Relaxed structures: Co2NiSi6

Hydrostatic pressure was applied to Co2NiSi6. The atoms and the lattice relaxed at each pressure.

Co2NiSi6 (Immm), relaxed in PBEsol (GPAW):
{"group": "Immm", "cell": {"a": 3.776, "b": 5.34, "c": 11.315}, "sites": [["Co", "4i", 0, 0, 0.3338], ["Ni", "2a", 0, 0, 0], ["Si", "4h", 0, 0.247, 0.5], ["Si", "8l", 0, 0.252, 0.1685]]}

Co2NiSi6 (Immm), at 8 GPa, relaxed in PBEsol (GPAW):
{"group": "Immm", "cell": {"a": 3.726, "b": 5.272, "c": 11.17}, "sites": [["Co", "4i", 0, 0, 0.3338], ["Ni", "2a", 0, 0, 0], ["Si", "4h", 0, 0.2472, 0.5], ["Si", "8l", 0, 0.2518, 0.1684]]}
